Crystal record: SmCoGa (Pnma)

The starting structure is Materials Project mp-623295.

VASP relaxed the atoms and the lattice in PBE, with PBE PAW potentials (Co, Ga_d, Sm_3), a 520 eV cutoff, Gaussian smearing of 0.1 eV and 3×7×4 k-points along the computed cell's own vectors. The spins are collinear and spin–orbit coupling is left out, so no moment has an orbital part. An atom's moment is the part within a sphere round it, so the atoms' moments needn't add up to the cell's.

Computing times, on virtual CPUs of a shared Intel Xeon server
Method | k-points | Work | Runs | Total CPU time
PBE (VASP) | 3×7×4 | 1 cell of 12 atoms, relaxed | 7 | 12 h
A total includes any relaxation, mostly from another method's geometry, and further runs for band edges, spin states, other properties or references, whose cells and meshes can differ.

The 4f electrons of Sm are frozen in the core, as in Sm³⁺, so no computed moment includes theirs. By Hund's rules the free ion has 0.71 μB, from spin and orbit together, and a crystal's field can lower that. The PBE formation energy is against the pure elements, each relaxed by the same method, and has no fitted corrections. In a test on known compounds, such values lay typically 0.05 eV per atom from measured enthalpies, and over 0.18 in one case of ten. It doesn't show whether the crystal is stable against other compounds.

The crystal is orthorhombic, Pnma (No. 62), with a = 8.170 Å, b = 4.119 Å, c = 7.626 Å. These and the sites are of the conventional cell, and the computed one has 12 atoms.

Element | Site | Position | Spin moment in PBE, without the 4f electrons of Sm (μB)
Co | 4c | 0.0494, 3/4, 0.0726 | 0.00
Ga | 4c | 0.0046, 1/4, 0.2349 | 0.00
Sm | 4c | 0.2190, 3/4, 0.4272 | 0.00

Net spin moment of the 12-atom cell, without the 4f electrons of Sm: PBE gives 0.01 μB
Formation energy: PBE gives −0.284 eV/atom
Volume: PBE gives 21.39 Å³ per atom

In PBE the state given has no atom with a moment of 0.1 μB or more, and no gap or one of under 0.1 eV. Its spins started with sizes of 2.5 μB on Co. The crystal was first relaxed from a start with parallel spins, and two other patterns of signs were then tried at that geometry. Both ended with much the same moments as the first. An order that wasn't tried may lie lower. The relaxation kept the symmetry of the atoms and their starting spins. Any distortions of under 0.02 Å were then averaged out.